Crystal record: WReSe3Te (Imm2)

This crystal was derived from WMoSe3Te (Imm2; itself made from WSe2 by substitution) by replacing Mo by Re.

We optimised the atoms and lattice with plane-wave PBE+D3(BJ) in VASP, keeping the symmetry. We then ran r2SCAN+rVV10 (VASP) on the result.

Computing times, on virtual CPUs of a shared server
Method | k-points | One run
PBE+D3(BJ) (VASP) | 9×9×9 | 7.6 min on 16 CPUs
r2SCAN+rVV10 (VASP) | 9×9×9 | 39 min on 16 CPUs
One run is the wall time to compute the 12-atom cell from scratch, at fixed geometry with those k-points, plus any analysis of its bands, orbitals and charges, which differs between methods.

A machine-learned potential finds that this structure, once disturbed, distorts and gains at least 39 meV per atom. The density of states is a broadened average over interpolated bands, and can be 20% or more from the value at the Fermi level itself. The orbitals' densities at the program's own Fermi level add up to more than the PBE+D3(BJ) density of states. Two such values in three are over 10% too low, and some by half. The spins were started parallel, and another order may lie lower.

data_WReSe3Te
_symmetry_space_group_name_H-M 'Imm2'
_symmetry_Int_Tables_number 44
_cell_length_a 3.385
_cell_length_b 25.612
_cell_length_c 5.843
_cell_angle_alpha 90
_cell_angle_beta 90
_cell_angle_gamma 90
loop_
_atom_site_label
_atom_site_fract_x
_atom_site_fract_y
_atom_site_fract_z
Se1 0 0.4341 0.6691
Se2 0 0.188 0.3308
Se3 0 0.3122 0.3344
Re1 0 0.2496 0.6664
Te1 0 0.0718 0.6656
W1 0 0 0.322
W2 0 0.5 0.3457

Property | PBE+D3(BJ) | r2SCAN+rVV10
Formation energy (eV/atom) | −0.186 | n/a
Spin moment per atom (μB) | 0.09 | 0.15
Volume per atom (Å³) | 21.11 | n/a
Density of states within 0.4 eV of E_F (states/eV per atom) | 0.44 | 0.31

It has no band gap in PBE+D3(BJ), and the states at the Fermi level are mainly Re d.